Relaxed structures: Co9S8

A uniaxial stress strained Co9S8 along [001]. Positive strain is tensile. The atoms and the rest of the lattice relaxed, so that the only stress is the imposed one.

Co9S8 (Fm-3m), relaxed in LDA (CP2K):
{"group": "Fm-3m", "cell": {"a": 9.576}, "sites": [["Co", "4b", 0, 0, 0.5], ["Co", "32f", 0.1263, 0.1263, 0.1263], ["S", "8c", 0.25, 0.25, 0.25], ["S", "24e", 0, 0, 0.2626]]}

Co9S8 (Fm-3m), -1% uniaxial strain along [001], relaxed in r2SCAN (VASP):
{"group": "I4/mmm", "cell": {"a": 6.889, "c": 9.618}, "sites": [["Co", "2b", 0, 0, 0.5], ["Co", "16n", 0, 0.2523, 0.1271], ["S", "4d", 0, 0.5, 0.25], ["S", "4e", 0, 0, 0.2625], ["S", "8h", 0.2392, 0.2392, 0.5]]}

Co9S8 (Fm-3m), -1% uniaxial strain along [001], relaxed in PBEsol (VASP):
{"group": "I4/mmm", "cell": {"a": 6.837, "c": 9.546}, "sites": [["Co", "2b", 0, 0, 0.5], ["Co", "16n", 0, 0.2523, 0.1271], ["S", "4d", 0, 0.5, 0.25], ["S", "4e", 0, 0, 0.2639], ["S", "8h", 0.2378, 0.2378, 0.5]]}

Co9S8 (Fm-3m), -1% uniaxial strain along [001], relaxed in LDA (CP2K):
{"group": "I4/mmm", "cell": {"a": 6.79, "c": 9.479}, "sites": [["Co", "2b", 0, 0, 0.5], ["Co", "16n", 0, 0.2521, 0.127], ["S", "4d", 0, 0.5, 0.25], ["S", "4e", 0, 0, 0.2638], ["S", "8h", 0.2378, 0.2378, 0.5]]}

Co9S8 (Fm-3m), -2% uniaxial strain along [001], relaxed in r2SCAN (VASP):
{"group": "I4/mmm", "cell": {"a": 6.908, "c": 9.521}, "sites": [["Co", "2b", 0, 0, 0.5], ["Co", "16n", 0, 0.2518, 0.1277], ["S", "4d", 0, 0.5, 0.25], ["S", "4e", 0, 0, 0.2637], ["S", "8h", 0.2396, 0.2396, 0.5]]}

Co9S8 (Fm-3m), -2% uniaxial strain along [001], relaxed in PBEsol (VASP):
{"group": "I4/mmm", "cell": {"a": 6.857, "c": 9.45}, "sites": [["Co", "2b", 0, 0, 0.5], ["Co", "16n", 0, 0.2518, 0.1277], ["S", "4d", 0, 0.5, 0.25], ["S", "4e", 0, 0, 0.2649], ["S", "8h", 0.2382, 0.2382, 0.5]]}

Co9S8 (Fm-3m), -2% uniaxial strain along [001], relaxed in LDA (CP2K):
{"group": "I4/mmm", "cell": {"a": 6.81, "c": 9.384}, "sites": [["Co", "2b", 0, 0, 0.5], ["Co", "16n", 0, 0.2516, 0.1276], ["S", "4d", 0, 0.5, 0.25], ["S", "4e", 0, 0, 0.2649], ["S", "8h", 0.2381, 0.2381, 0.5]]}

Co9S8 (Fm-3m), -3% uniaxial strain along [001], relaxed in r2SCAN (VASP):
{"group": "I4/mmm", "cell": {"a": 6.929, "c": 9.424}, "sites": [["Co", "2b", 0, 0, 0.5], ["Co", "16n", 0, 0.2513, 0.1284], ["S", "4d", 0, 0.5, 0.25], ["S", "4e", 0, 0, 0.2646], ["S", "8h", 0.24, 0.24, 0.5]]}

Co9S8 (Fm-3m), -3% uniaxial strain along [001], relaxed in PBEsol (VASP):
{"group": "I4/mmm", "cell": {"a": 6.878, "c": 9.353}, "sites": [["Co", "2b", 0, 0, 0.5], ["Co", "16n", 0, 0.2513, 0.1284], ["S", "4d", 0, 0.5, 0.25], ["S", "4e", 0, 0, 0.2658], ["S", "8h", 0.2385, 0.2385, 0.5]]}

Co9S8 (Fm-3m), -3% uniaxial strain along [001], relaxed in LDA (CP2K):
{"group": "I4/mmm", "cell": {"a": 6.83, "c": 9.288}, "sites": [["Co", "2b", 0, 0, 0.5], ["Co", "16n", 0, 0.2511, 0.1283], ["S", "4d", 0, 0.5, 0.25], ["S", "4e", 0, 0, 0.2657], ["S", "8h", 0.2385, 0.2385, 0.5]]}

Co9S8 (Fm-3m), -3% uniaxial strain along [001], other dimensions held, relaxed in r2SCAN (VASP):
{"group": "I4/mmm", "cell": {"a": 6.87, "c": 9.424}, "sites": [["Co", "2b", 0, 0, 0.5], ["Co", "16n", 0, 0.2518, 0.128], ["S", "4d", 0, 0.5, 0.25], ["S", "4e", 0, 0, 0.2646], ["S", "8h", 0.2387, 0.2387, 0.5]]}

Co9S8 (Fm-3m), -3% uniaxial strain along [001], other dimensions held, relaxed in PBEsol (VASP):
{"group": "I4/mmm", "cell": {"a": 6.819, "c": 9.353}, "sites": [["Co", "2b", 0, 0, 0.5], ["Co", "16n", 0, 0.2518, 0.128], ["S", "4d", 0, 0.5, 0.25], ["S", "4e", 0, 0, 0.2658], ["S", "8h", 0.2373, 0.2373, 0.5]]}

Co9S8 (Fm-3m), -3% uniaxial strain along [001], other dimensions held, relaxed in LDA (CP2K):
{"group": "I4/mmm", "cell": {"a": 6.771, "c": 9.288}, "sites": [["Co", "2b", 0, 0, 0.5], ["Co", "16n", 0, 0.2516, 0.1279], ["S", "4d", 0, 0.5, 0.25], ["S", "4e", 0, 0, 0.2657], ["S", "8h", 0.2373, 0.2373, 0.5]]}
